Relaxed structures: MnPdGe

In MnPdGe, a fraction x of the Ge atoms was replaced by Si. Every composition used one cell of 9 atoms with 3 of these sites, and the atoms and the lattice relaxed.

MnPdGe (P-62m), spin-polarized, relaxed in LDA (VASP) (doubtful):
{"group": "P-62m", "cell": {"a": 6.942, "c": 2.959}, "sites": [["Ge", "1b", 0, 0, 0.5], ["Ge", "2c", "1/3", "2/3", 0], ["Mn", "3g", 0, 0.6242, 0.5], ["Pd", "3f", 0, 0.2938, 0]]}

MnPdGe (P-62m), spin-polarized, relaxed in r2SCAN (VASP):
{"group": "P-62m", "cell": {"a": 7.093, "c": 3.098}, "sites": [["Ge", "1b", 0, 0, 0.5], ["Ge", "2c", "1/3", "2/3", 0], ["Mn", "3g", 0, 0.6222, 0.5], ["Pd", "3f", 0, 0.2924, 0]]}

Mn3Pd3SiGe2 (P-62m), spin-polarized, relaxed in r2SCAN (VASP):
{"group": "P-62m", "cell": {"a": 6.571, "c": 3.616}, "sites": [["Ge", "2c", "1/3", "2/3", 0], ["Mn", "3g", 0, 0.5919, 0.5], ["Pd", "3f", 0, 0.2528, 0], ["Si", "1b", 0, 0, 0.5]]}

MnPdSi (P-62m), spin-polarized, relaxed in r2SCAN (VASP):
{"group": "P-62m", "cell": {"a": 6.4, "c": 3.619}, "sites": [["Mn", "3g", 0, 0.59, 0.5], ["Pd", "3f", 0, 0.2609, 0], ["Si", "1b", 0, 0, 0.5], ["Si", "2c", "1/3", "2/3", 0]]}
